V5Pt4Ni (P4/mmm)

The starting structure is a calculated one from the Alexandria database (agm006111701).

Method
r2SCAN: meta-GGA DFT (our DFT code), gave the structure
HSE06: hybrid DFT (our DFT code), at the r2SCAN geometry
PBEsol: plane-wave DFT (our DFT code), relaxed for itself
PET-OMat-S: machine-learned potential, relaxed for itself

Computing times, on virtual CPUs of a shared AMD EPYC server
Method | k-points | One run
r2SCAN (our DFT code) | 12×12×2 | 63 s on 1 CPU
r2SCAN (VASP) | 12×12×2 | not given
PBEsol (our DFT code) | 12×12×2 | 45 s on 1 CPU
r2SCAN (our DFT code, second run) | 12×12×2 | 39 s on 1 CPU
HSE06 (our DFT code) | 11×11×2 | 46 s on 6 CPUs
PET-OMat-S | n/a | under 1 s on 1 CPU
One run is the wall time to compute the 10-atom cell from scratch, at fixed geometry with those k-points, plus any analysis of its bands, orbitals and charges, which differs between methods.

The properties listed below are for a state with no moment on Ni. HSE06 tends to make a metal's bands too wide and its moments too large, so a GGA is often nearer to measurement. The density of states is a broadened average over interpolated bands, and can be 20% or more from the value at the Fermi level itself.

Properties
Property | r2SCAN | HSE06 | PBEsol | PET-OMat-S
Formation energy (eV/atom) | −0.507 | n/a | −0.487 | −0.468
Volume per atom (Å³) | 13.58 | n/a | 13.37 | 13.86
Bulk modulus (GPa) | n/a | n/a | 261 | 225
Density of states at E_F (states/eV per atom) | 0.78 | 0.55 | 0.84 | n/a
Shear modulus (GPa) | n/a | n/a | 139 | 120
Debye temperature from elasticity (K) | n/a | n/a | 446 | 418
Highest phonon at Γ (cm⁻¹) | n/a | n/a | 313 | 283

It has no band gap in r2SCAN, and the states at the Fermi level are mainly V d. It has none in HSE06 either.

Stability
At 0 K, PBEsol finds no imaginary vibration at the zone centre.

Structure
The crystal is tetragonal (P4/mmm). Its primitive cell in extended XYZ format, in Å:
10
Lattice="2.6676 0 0 0 2.6676 0 0 0 19.0799" pbc="T T T"
V 0 0 0
V 0 0 3.903
V 0 0 15.177
V 0 0 7.808
V 0 0 11.272
Ni 1.334 1.334 9.54
Pt 1.334 1.334 1.95
Pt 1.334 1.334 17.13
Pt 1.334 1.334 5.842
Pt 1.334 1.334 13.238